Relaxed structures: Sr2ZnO2ClBr

In Sr2ZnO2ClBr, every Zn atom was replaced by Mg, Ca or Cd. Each began in the structure of Sr2ZnO2ClBr, and the atoms and the lattice relaxed within its symmetry.

Sr2ZnO2ClBr (I4mm), relaxed in PBEsol (our DFT code):
{"group": "I4mm", "cell": {"a": 4.049, "c": 15.862}, "sites": [["Br", "2a", 0, 0, 0.5866], ["Cl", "2a", 0, 0, 0.2289], ["O", "4b", 0, 0.5, 0.4006], ["Sr", "2a", 0, 0, 0.0008], ["Sr", "2a", 0, 0, 0.7969], ["Zn", "2a", 0, 0, 0.3983]]}

Sr2ZnO2ClBr (I4mm), relaxed in r2SCAN+D3(BJ) (our DFT code):
{"group": "I4mm", "cell": {"a": 4.061, "c": 15.872}, "sites": [["Br", "2a", 0, 0, 0.587], ["Cl", "2a", 0, 0, 0.2282], ["O", "4b", 0, 0.5, 0.4006], ["Sr", "2a", 0, 0, 0.0014], ["Sr", "2a", 0, 0, 0.7966], ["Zn", "2a", 0, 0, 0.3984]]}

Sr2ZnO2ClBr (I4mm), relaxed in MS1 (VASP):
{"group": "I4mm", "cell": {"a": 4.102, "c": 16.492}, "sites": [["Br", "2a", 0, 0, 0.585], ["Cl", "2a", 0, 0, 0.2321], ["O", "4b", 0, 0.5, 0.4004], ["Sr", "2a", 0, 0, 0.7986], ["Sr", "2a", 0, 0, 0.9983], ["Zn", "2a", 0, 0, 0.398]]}

Sr2ZnO2ClBr (I4mm), relaxed in PBEsol+D3 (SIESTA):
{"group": "I4mm", "cell": {"a": 4.048, "c": 15.442}, "sites": [["Br", "2a", 0, 0, 0.5879], ["Cl", "2a", 0, 0, 0.2246], ["O", "4b", 0, 0.5, 0.4009], ["Sr", "2a", 0, 0, 0.0043], ["Sr", "2a", 0, 0, 0.7954], ["Zn", "2a", 0, 0, 0.3989]]}

Sr2MgO2ClBr (I4mm), relaxed in PBEsol (our DFT code):
{"group": "I4mm", "cell": {"a": 4.066, "c": 15.747}, "sites": [["Br", "2a", 0, 0, 0.5855], ["Cl", "2a", 0, 0, 0.2302], ["Mg", "2a", 0, 0, 0.3983], ["O", "4b", 0, 0.5, 0.4007], ["Sr", "2a", 0, 0, 0.0003], ["Sr", "2a", 0, 0, 0.7973]]}

Sr2MgO2ClBr (I4mm), relaxed in MS1 (VASP):
{"group": "I4mm", "cell": {"a": 4.102, "c": 16.442}, "sites": [["Br", "2a", 0, 0, 0.583], ["Cl", "2a", 0, 0, 0.2351], ["Mg", "2a", 0, 0, 0.3976], ["O", "4b", 0, 0.5, 0.4004], ["Sr", "2a", 0, 0, 0.7994], ["Sr", "2a", 0, 0, 0.9971]]}

Sr2MgO2ClBr (I4mm), relaxed in PBEsol+D3 (SIESTA):
{"group": "I4mm", "cell": {"a": 4.067, "c": 15.362}, "sites": [["Br", "2a", 0, 0, 0.5871], ["Cl", "2a", 0, 0, 0.2259], ["Mg", "2a", 0, 0, 0.3986], ["O", "4b", 0, 0.5, 0.4009], ["Sr", "2a", 0, 0, 0.0038], ["Sr", "2a", 0, 0, 0.7958]]}

Sr2CaO2ClBr (I4mm), unstable to distortion according to a learned potential, relaxed in PBEsol (our DFT code):
{"group": "I4mm", "cell": {"a": 4.37, "c": 15.128}, "sites": [["Br", "2a", 0, 0, 0.59], ["Ca", "2a", 0, 0, 0.3983], ["Cl", "2a", 0, 0, 0.2171], ["O", "4b", 0, 0.5, 0.4013], ["Sr", "2a", 0, 0, 0.0074], ["Sr", "2a", 0, 0, 0.7975]]}

Sr2CaO2ClBr (I4mm), unstable to distortion according to a learned potential, relaxed in MS1 (VASP):
{"group": "I4mm", "cell": {"a": 4.447, "c": 15.485}, "sites": [["Br", "2a", 0, 0, 0.5895], ["Ca", "2a", 0, 0, 0.3985], ["Cl", "2a", 0, 0, 0.2185], ["O", "4b", 0, 0.5, 0.4012], ["Sr", "2a", 0, 0, 0.0065], ["Sr", "2a", 0, 0, 0.7975]]}

Sr2CaO2ClBr (I4mm), unstable to distortion according to a learned potential, relaxed in PBEsol+D3 (SIESTA):
{"group": "I4mm", "cell": {"a": 4.351, "c": 15.006}, "sites": [["Br", "2a", 0, 0, 0.5905], ["Ca", "2a", 0, 0, 0.3982], ["Cl", "2a", 0, 0, 0.2162], ["O", "4b", 0, 0.5, 0.4015], ["Sr", "2a", 0, 0, 0.0082], ["Sr", "2a", 0, 0, 0.7969]]}

Sr2CdO2ClBr (I4mm), unstable to distortion according to a learned potential, relaxed in PBEsol (our DFT code):
{"group": "I4mm", "cell": {"a": 4.302, "c": 15.324}, "sites": [["Br", "2a", 0, 0, 0.5902], ["Cd", "2a", 0, 0, 0.3988], ["Cl", "2a", 0, 0, 0.2175], ["O", "4b", 0, 0.5, 0.4013], ["Sr", "2a", 0, 0, 0.0071], ["Sr", "2a", 0, 0, 0.7966]]}

Sr2CdO2ClBr (I4mm), unstable to distortion according to a learned potential, relaxed in r2SCAN+D3(BJ) (our DFT code):
{"group": "I4mm", "cell": {"a": 4.315, "c": 15.396}, "sites": [["Br", "2a", 0, 0, 0.5901], ["Cd", "2a", 0, 0, 0.3989], ["Cl", "2a", 0, 0, 0.218], ["O", "4b", 0, 0.5, 0.4013], ["Sr", "2a", 0, 0, 0.0069], ["Sr", "2a", 0, 0, 0.7965]]}

Sr2CdO2ClBr (I4mm), unstable to distortion according to a learned potential, relaxed in MS1 (VASP):
{"group": "I4mm", "cell": {"a": 4.365, "c": 15.763}, "sites": [["Br", "2a", 0, 0, 0.5896], ["Cd", "2a", 0, 0, 0.3993], ["Cl", "2a", 0, 0, 0.2196], ["O", "4b", 0, 0.5, 0.4012], ["Sr", "2a", 0, 0, 0.0052], ["Sr", "2a", 0, 0, 0.7966]]}

Sr2CdO2ClBr (I4mm), unstable to distortion according to a learned potential, relaxed in PBEsol+D3 (SIESTA):
{"group": "I4mm", "cell": {"a": 4.294, "c": 15.178}, "sites": [["Br", "2a", 0, 0, 0.5909], ["Cd", "2a", 0, 0, 0.3985], ["Cl", "2a", 0, 0, 0.2159], ["O", "4b", 0, 0.5, 0.4016], ["Sr", "2a", 0, 0, 0.0083], ["Sr", "2a", 0, 0, 0.796]]}

Sr2CdO2ClBr (I4mm), held on the lattice of Sr2ZnO2ClBr, relaxed in r2SCAN (our DFT code):
{"group": "I4mm", "cell": {"a": 4.072, "c": 16.175}, "sites": [["Br", "2a", 0, 0, 0.59], ["Cd", "2a", 0, 0, 0.3945], ["Cl", "2a", 0, 0, 0.2226], ["O", "4b", 0, 0.5, 0.4028], ["Sr", "2a", 0, 0, 0.0031], ["Sr", "2a", 0, 0, 0.7969]]}

Sr2CdO2ClBr (I4mm), held on the lattice of Sr2ZnO2ClBr, relaxed in PBEsol (our DFT code):
{"group": "I4mm", "cell": {"a": 4.049, "c": 15.862}, "sites": [["Br", "2a", 0, 0, 0.5915], ["Cd", "2a", 0, 0, 0.3895], ["Cl", "2a", 0, 0, 0.2196], ["O", "4b", 0, 0.5, 0.405], ["Sr", "2a", 0, 0, 0.0056], ["Sr", "2a", 0, 0, 0.7968]]}

Sr2CdO2ClBr (I4mm), held on the lattice of Sr2ZnO2ClBr, relaxed in MS1 (VASP):
{"group": "I4mm", "cell": {"a": 4.101, "c": 16.499}, "sites": [["Br", "2a", 0, 0, 0.5893], ["Cd", "2a", 0, 0, 0.3948], ["Cl", "2a", 0, 0, 0.2241], ["O", "4b", 0, 0.5, 0.4027], ["Sr", "2a", 0, 0, 0.0019], ["Sr", "2a", 0, 0, 0.7973]]}

Sr2CdO2ClBr (I4mm), held on the lattice of Sr2ZnO2ClBr, relaxed in PBEsol+D3 (SIESTA):
{"group": "I4mm", "cell": {"a": 4.049, "c": 15.435}, "sites": [["Br", "2a", 0, 0, 0.5922], ["Cd", "2a", 0, 0, 0.3901], ["Cl", "2a", 0, 0, 0.2159], ["O", "4b", 0, 0.5, 0.4054], ["Sr", "2a", 0, 0, 0.0084], ["Sr", "2a", 0, 0, 0.7955]]}
